Relaxed structures: Ni2Ge

The amount of Cd in Ni2Ge was varied, by putting it in place of one Ge atom in cells of 36, 18 and 12 atoms. In each cell the atoms and the lattice relaxed.

Cd substituting for Ge in Ni2Ge (P63/mmc), 8.33% Cd, relaxed in PBE (Quantum ESPRESSO):
{"group": "P-62m", "cell": {"a": 7.02, "c": 10.204}, "sites": [["Cd", "1a", 0, 0, 0], ["Ge", "1b", 0, 0, 0.5], ["Ge", "2c", "1/3", "2/3", 0], ["Ge", "2d", "1/3", "2/3", 0.5], ["Ge", "6i", 0, 0.331, 0.2456], ["Ni", "2e", 0, 0, 0.2645], ["Ni", "3f", 0, 0.3516, 0], ["Ni", "3g", 0, 0.3326, 0.5], ["Ni", "4h", "1/3", "2/3", 0.2536], ["Ni", "6i", 0, 0.6629, 0.1289], ["Ni", "6i", 0, 0.6634, 0.3766]]}

Cd substituting for Ge in Ni2Ge (P63/mmc), 16.7% Cd, relaxed in PBE (Quantum ESPRESSO):
{"group": "R32", "cell": {"a": 7.068, "c": 15.296}, "sites": [["Cd", "3b", 0, 0, 0.5], ["Ge", "6c", 0, 0, 0.1632], ["Ge", "9d", 0, 0.6635, 0], ["Ni", "3a", 0, 0, 0], ["Ni", "6c", 0, 0, 0.3229], ["Ni", "9e", 0, 0.6478, 0.5], ["Ni", "18f", 0.0021, 0.3291, 0.0819]]}

Cd substituting for Ge in Ni2Ge (P63/mmc), 25% Cd, relaxed in PBE (Quantum ESPRESSO):
12
Lattice="4.1041 0 0 -2.0521 3.5543 0 0 0 10.2304" pbc="T T T"
Cd 2.052 1.185 1.279
Ni 0 2.37 1.279
Ni 0 0 2.647
Ge 0 2.37 3.734
Ni 2.052 1.185 3.996
Ni 0 0 5.153
Ge 2.052 1.185 6.394
Ni 0 2.37 6.394
Ni 0 0 7.635
Ni 2.052 1.185 8.792
Ge 0 2.37 9.054
Ni 0 0 10.141
